Sc3SnO2 (P63/mmc)

Sc3SnO2 was built from Sc3SnN2 (P63/mmc) by replacing N by O.

How was it computed?
Our DFT code relaxed the cell in r2SCAN, with our DFT code's soft PAW datasets, plane waves to 500 eV, Gaussian smearing of 0.1 eV. A copy was also relaxed with the hybrid HSE06 (our DFT code), PBEsol (our DFT code) and the machine-learned potential SevenNet-l3i5.

Computing times, on virtual CPUs of a shared AMD EPYC server
Method | k-points | One run
r2SCAN (our DFT code) | 11×11×2 | 46 s on 1 CPU
PBEsol (our DFT code) | 11×11×2 | 36 s on 1 CPU
r2SCAN+D3(BJ) (our DFT code) | 11×11×2 | 37 s on 1 CPU
rMS-RPBEl (VASP) | 11×11×2 | not given
HSE06 (our DFT code) | 10×10×2 | 46 s on 6 CPUs
SevenNet-l3i5 | n/a | under 1 s on 1 CPU
One run is the wall time to compute the 12-atom cell from scratch, at fixed geometry with those k-points, plus any analysis of its bands, orbitals and charges, which differs between methods.

HSE06 tends to make a metal's bands too wide and its moments too large, so a GGA is often nearer to measurement. The density of states is a broadened average over interpolated bands, and can be 20% or more from the value at the Fermi level itself.

What does the calculation predict?
Formation energy (eV/atom): r2SCAN gives −2.267, HSE06 gives −2.139, PBEsol gives −2.231, SevenNet-l3i5 gives −2.033
Volume per atom (Å³): r2SCAN gives 14.70, HSE06 gives 14.64, PBEsol gives 14.34, SevenNet-l3i5 gives 15.62
Bulk modulus (GPa): r2SCAN gives 129, HSE06 gives 128, PBEsol gives 132, SevenNet-l3i5 gives 120
Density of states within 0.4 eV of E_F (states/eV per atom): r2SCAN gives 0.46, HSE06 gives 0.36, PBEsol gives 0.49
Shear modulus (GPa): r2SCAN gives 81, HSE06 gives 83, PBEsol gives 81, SevenNet-l3i5 gives 59
Debye temperature from elasticity (K): r2SCAN gives 523, HSE06 gives 530, PBEsol gives 521, SevenNet-l3i5 gives 452
Highest phonon at Γ (cm⁻¹): HSE06 gives 418, PBEsol gives 431, SevenNet-l3i5 gives 380

It has no band gap in r2SCAN, and the states at the Fermi level are mainly Sc d. It has none in HSE06 either.

What is known of its stability?
At 0 K, PBEsol finds no imaginary vibration at the zone centre.

Where are the atoms?
Hexagonal, P63/mmc (No. 194), with a = 3.219 Å, c = 19.666 Å
O 4f (2/3, 1/3, 0.0605)
Sc 2a (0, 0, 0), 4f (1/3, 2/3, 0.1296)
Sn 2b (0, 0, 1/4)